V10CoNi (C2/m)

V10CoNi was derived from V5Co (Cmmm) by replacing 50% of the Co by Ni in an ordered pattern.

Method
r2SCAN: meta-GGA DFT, gave the structure
HSE06: hybrid DFT, relaxed for itself
PBEsol: plane-wave DFT, relaxed for itself
MACE-MPA-0: machine-learned potential, relaxed for itself

Computing times, on virtual CPUs of a shared AMD EPYC server
Method | k-points | One run
r2SCAN | 7×7×6 | 1.9 min on 1 CPU
PBEsol | 7×7×6 | 73 s on 1 CPU
r2SCAN+rVV10 | 7×7×6 | 45 s on 2 CPUs
HSE06 | 7×7×6 | 90 s on 8 CPUs
HSEsol | 7×7×6 | 89 s on 8 CPUs
MACE-MPA-0 | n/a | under 1 s on 1 CPU
One run is the wall time to compute the 12-atom cell from scratch, at fixed geometry with those k-points, plus any analysis of its bands, orbitals and charges, which differs between methods.

The properties listed below are for a state with no moment on Co or Ni. HSE06 tends to make a metal's bands too wide and its moments too large, so a GGA is often nearer to measurement. The density of states is a broadened average over interpolated bands, and can be 20% or more from the value at the Fermi level itself.

Structure
Monoclinic, C2/m (No. 12), with a = 5.948 Å, b = 8.310 Å, c = 6.313 Å, β = 103.7°
V 4e (1/4, 1/4, 0), 8j (0.083, 0.249, 0.331), 4i (0.171, 0, 0.671), 4i (0.335, 0, 0.328)
Ni 2a (0, 0, 0)
Co 2b (0, 1/2, 0)

Properties
Property | Method and value
Formation energy (eV/atom) | r2SCAN gives −0.067, HSE06 gives −0.030, PBEsol gives −0.090, MACE-MPA-0 gives −0.077
Volume per atom (Å³) | r2SCAN gives 12.63, HSE06 gives 12.45, PBEsol gives 12.38, MACE-MPA-0 gives 12.90
Bulk modulus (GPa) | PBEsol gives 212, MACE-MPA-0 gives 194
Density of states within 0.4 eV of E_F (states/eV per atom) | r2SCAN gives 1.14, HSE06 gives 0.78, PBEsol gives 1.18
Shear modulus (GPa) | PBEsol gives 63, MACE-MPA-0 gives 58
Debye temperature from elasticity (K) | PBEsol gives 434, MACE-MPA-0 gives 420

It has no band gap in r2SCAN, and the states at the Fermi level are mainly V d. It has none in HSE06 or HSEsol either.

Stability
At 0 K, r2SCAN finds it unstable, with imaginary vibration at the zone centre (down to 71i cm⁻¹).